Relaxed structures: ZrMoS3Te

One point defect at a time was put into ZrMoS3Te: S vacancy (site 1 of 6); Mo-on-Zr antisite (site 2 of 2). The perfect cell has 36 atoms. Its lattice was held, and the atoms relaxed.

ZrMoS3Te (P3m1), relaxed in PBE+D3(BJ) (VASP):
{"group": "P3m1", "cell": {"a": 3.431, "c": 24.573}, "sites": [["Mo", "1b", "1/3", "2/3", 0.8817], ["Mo", "1c", "2/3", "1/3", 0.1368], ["S", "1b", "1/3", "2/3", 0.1945], ["S", "1b", "1/3", "2/3", 0.5553], ["S", "1b", "1/3", "2/3", 0.6857], ["S", "1c", "2/3", "1/3", 0.3088], ["S", "1c", "2/3", "1/3", 0.439], ["S", "1c", "2/3", "1/3", 0.9395], ["Te", "1b", "1/3", "2/3", 0.0603], ["Te", "1c", "2/3", "1/3", 0.8049], ["Zr", "1b", "1/3", "2/3", 0.374], ["Zr", "1c", "2/3", "1/3", 0.6195]]}

A neutral S vacancy (site 1 of 6) in ZrMoS3Te (P3m1), 36-atom cell, relaxed in PBE+D3(BJ) (VASP):
{"group": "P31m", "cell": {"a": 5.942, "c": 24.573}, "sites": [["Mo", "1a", 0, 0, 0.1179], ["Mo", "2b", "1/3", "2/3", 0.1189], ["Mo", "3c", 0, 0.6666, 0.8638], ["S", "1a", 0, 0, 0.3847], ["S", "1a", 0, 0, 0.8062], ["S", "2b", "1/3", "2/3", 0.3126], ["S", "2b", "1/3", "2/3", 0.4533], ["S", "2b", "1/3", "2/3", 0.8062], ["S", "3c", 0, 0.6522, 0.6944], ["S", "3c", 0, 0.6657, 0.0603], ["S", "3c", 0, 0.6806, 0.5646], ["Te", "1a", 0, 0, 0.9403], ["Te", "2b", "1/3", "2/3", 0.9403], ["Te", "3c", 0, 0.6691, 0.1948], ["Zr", "1a", 0, 0, 0.639], ["Zr", "2b", "1/3", "2/3", 0.6251], ["Zr", "3c", 0, 0.5974, 0.3837]]}

A neutral Mo-on-Zr antisite (site 2 of 2) in ZrMoS3Te (P3m1), 36-atom cell, relaxed in PBE+D3(BJ) (VASP):
{"group": "P31m", "cell": {"a": 5.942, "c": 24.573}, "sites": [["Mo", "1a", 0, 0, 0.1187], ["Mo", "1a", 0, 0, 0.625], ["Mo", "2b", "1/3", "2/3", 0.1187], ["Mo", "3c", 0, 0.6666, 0.8619], ["S", "1a", 0, 0, 0.3162], ["S", "1a", 0, 0, 0.4462], ["S", "1a", 0, 0, 0.8043], ["S", "2b", "1/3", "2/3", 0.316], ["S", "2b", "1/3", "2/3", 0.4468], ["S", "2b", "1/3", "2/3", 0.8041], ["S", "3c", 0, 0.6667, 0.0608], ["S", "3c", 0, 0.6882, 0.5621], ["S", "3c", 0, 0.6883, 0.6884], ["Te", "1a", 0, 0, 0.9386], ["Te", "2b", "1/3", "2/3", 0.9386], ["Te", "3c", 0, 0.6666, 0.1955], ["Zr", "2b", "1/3", "2/3", 0.6249], ["Zr", "3c", 0, 0.6663, 0.3823]]}
